Relaxed structures: CaMg8Pd4

In CaMg8Pd4, one Ca atom in 4 was replaced by Ti, Zr or Eu. All runs used one cell of 52 atoms, in which the atoms and the lattice relaxed.

CaMg8Pd4 (C2/m), relaxed in PBEsol:
{"group": "C2/m", "cell": {"a": 10.913, "b": 9.343, "c": 5.631, "beta": 120.97}, "sites": [["Ca", "2a", 0, 0, 0], ["Mg", "4g", 0, 0.3338, 0], ["Mg", "4h", 0, 0.2229, 0.5], ["Mg", "4i", 0.1661, 0.5, 0.6665], ["Mg", "4i", 0.2228, 0, 0.7229], ["Pd", "4e", 0.25, 0.25, 0], ["Pd", "4f", 0.25, 0.25, 0.5]]}

Ti substituting for Ca in CaMg8Pd4 (C2/m), 1 in 4, spin-polarized, relaxed in PBEsol:
{"group": "C2/m", "cell": {"a": 11.24, "b": 18.601, "c": 10.869, "beta": 121.08}, "sites": [["Ca", "2b", 0, 0.5, 0], ["Ca", "4h", 0, 0.25, 0.5], ["Mg", "4g", 0, 0.1597, 0], ["Mg", "4g", 0, 0.3322, 0], ["Mg", "4h", 0, 0.0828, 0.5], ["Mg", "4h", 0, 0.4172, 0.5], ["Mg", "4i", 0.1365, 0, 0.7813], ["Mg", "4i", 0.1444, 0.5, 0.7811], ["Mg", "4i", 0.1597, 0, 0.3195], ["Mg", "4i", 0.1677, 0.5, 0.3353], ["Mg", "8j", 0.1381, 0.25, 0.2761], ["Mg", "8j", 0.167, 0.25, 0.8344], ["Mg", "8j", 0.2459, 0.1095, 0], ["Mg", "8j", 0.25, 0.362, 0.5], ["Pd", "8j", 0.0006, 0.3755, 0.7511], ["Pd", "8j", 0.0007, 0.1257, 0.2514], ["Pd", "8j", 0.2492, 0.3743, 0.7486], ["Pd", "8j", 0.2497, 0.3755, 0.249], ["Ti", "2a", 0, 0, 0]]}

Ti substituting for Ca in CaMg8Pd4 (C2/m), 1 in 4, spin-polarized, relaxed in r2SCAN:
{"group": "C2/m", "cell": {"a": 11.313, "b": 18.67, "c": 10.911, "beta": 121.11}, "sites": [["Ca", "2b", 0, 0.5, 0], ["Ca", "4h", 0, 0.25, 0.5], ["Mg", "4g", 0, 0.1601, 0], ["Mg", "4g", 0, 0.3315, 0], ["Mg", "4h", 0, 0.0823, 0.5], ["Mg", "4h", 0, 0.4177, 0.5], ["Mg", "4i", 0.1366, 0, 0.7807], ["Mg", "4i", 0.1438, 0.5, 0.7805], ["Mg", "4i", 0.1601, 0, 0.3204], ["Mg", "4i", 0.1683, 0.5, 0.3369], ["Mg", "8j", 0.138, 0.25, 0.2758], ["Mg", "8j", 0.1674, 0.25, 0.8355], ["Mg", "8j", 0.2462, 0.1097, 0], ["Mg", "8j", 0.25, 0.1379, 0.5], ["Pd", "8j", 0.0005, 0.1257, 0.2515], ["Pd", "8j", 0.0006, 0.3755, 0.7511], ["Pd", "8j", 0.249, 0.3743, 0.7486], ["Pd", "8j", 0.2497, 0.3755, 0.2489], ["Ti", "2a", 0, 0, 0]]}

Zr substituting for Ca in CaMg8Pd4 (C2/m), 1 in 4, relaxed in PBEsol:
{"group": "C2/m", "cell": {"a": 11.218, "b": 18.619, "c": 10.869, "beta": 120.97}, "sites": [["Ca", "2b", 0, 0.5, 0], ["Ca", "4h", 0, 0.25, 0.5], ["Mg", "4g", 0, 0.1639, 0], ["Mg", "4g", 0, 0.3325, 0], ["Mg", "4h", 0, 0.083, 0.5], ["Mg", "4h", 0, 0.4172, 0.5], ["Mg", "4i", 0.136, 0, 0.7817], ["Mg", "4i", 0.1454, 0.5, 0.7815], ["Mg", "4i", 0.1641, 0, 0.3279], ["Mg", "4i", 0.1672, 0.5, 0.3347], ["Mg", "8j", 0.1386, 0.2499, 0.2768], ["Mg", "8j", 0.1668, 0.25, 0.8343], ["Mg", "8j", 0.245, 0.1092, 0], ["Mg", "8j", 0.25, 0.1384, 0.5], ["Pd", "8j", 0.0007, 0.3755, 0.7512], ["Pd", "8j", 0.0008, 0.125, 0.25], ["Pd", "8j", 0.2497, 0.1251, 0.2503], ["Pd", "8j", 0.2498, 0.3755, 0.2489], ["Zr", "2a", 0, 0, 0]]}

Eu substituting for Ca in CaMg8Pd4 (C2/m), 1 in 4, spin-polarized, relaxed in PBEsol:
{"group": "C2/m", "cell": {"a": 11.258, "b": 18.702, "c": 10.927, "beta": 120.99}, "sites": [["Ca", "2b", 0, 0.5, 0], ["Ca", "4h", 0, 0.25, 0.5], ["Eu", "2a", 0, 0, 0], ["Mg", "4g", 0, 0.1683, 0], ["Mg", "4g", 0, 0.3333, 0], ["Mg", "4h", 0, 0.0832, 0.5], ["Mg", "4h", 0, 0.4168, 0.5], ["Mg", "4i", 0.1385, 0, 0.7773], ["Mg", "4i", 0.1387, 0.5, 0.7773], ["Mg", "4i", 0.1666, 0.5, 0.3334], ["Mg", "4i", 0.1684, 0, 0.3368], ["Mg", "8j", 0.1387, 0.25, 0.2775], ["Mg", "8j", 0.1668, 0.25, 0.8338], ["Mg", "8j", 0.2499, 0.1114, 0], ["Mg", "8j", 0.2499, 0.1388, 0.5], ["Pd", "8j", 0.0001, 0.125, 0.2501], ["Pd", "8j", 0.0001, 0.3749, 0.2502], ["Pd", "8j", 0.2499, 0.3749, 0.7497], ["Pd", "8j", 0.25, 0.1251, 0.7499]]}

Eu substituting for Ca in CaMg8Pd4 (C2/m), 1 in 4, spin-polarized, relaxed in r2SCAN:
{"group": "C2/m", "cell": {"a": 11.324, "b": 18.783, "c": 10.975, "beta": 121.0}, "sites": [["Ca", "2b", 0, 0.5, 0], ["Ca", "4h", 0, 0.25, 0.5], ["Eu", "2a", 0, 0, 0], ["Mg", "4g", 0, 0.1691, 0], ["Mg", "4g", 0, 0.3327, 0], ["Mg", "4h", 0, 0.0825, 0.5], ["Mg", "4h", 0, 0.4175, 0.5], ["Mg", "4i", 0.1381, 0.5, 0.7766], ["Mg", "4i", 0.1384, 0, 0.7766], ["Mg", "4i", 0.1671, 0.5, 0.3346], ["Mg", "4i", 0.1691, 0, 0.3384], ["Mg", "8j", 0.1386, 0.25, 0.2771], ["Mg", "8j", 0.1673, 0.25, 0.835], ["Mg", "8j", 0.2499, 0.3883, 0], ["Mg", "8j", 0.25, 0.1386, 0.5001], ["Pd", "8j", 0.0001, 0.3749, 0.2502], ["Pd", "8j", 0.0002, 0.1252, 0.2504], ["Pd", "8j", 0.2496, 0.3748, 0.7494], ["Pd", "8j", 0.25, 0.1251, 0.7499]]}
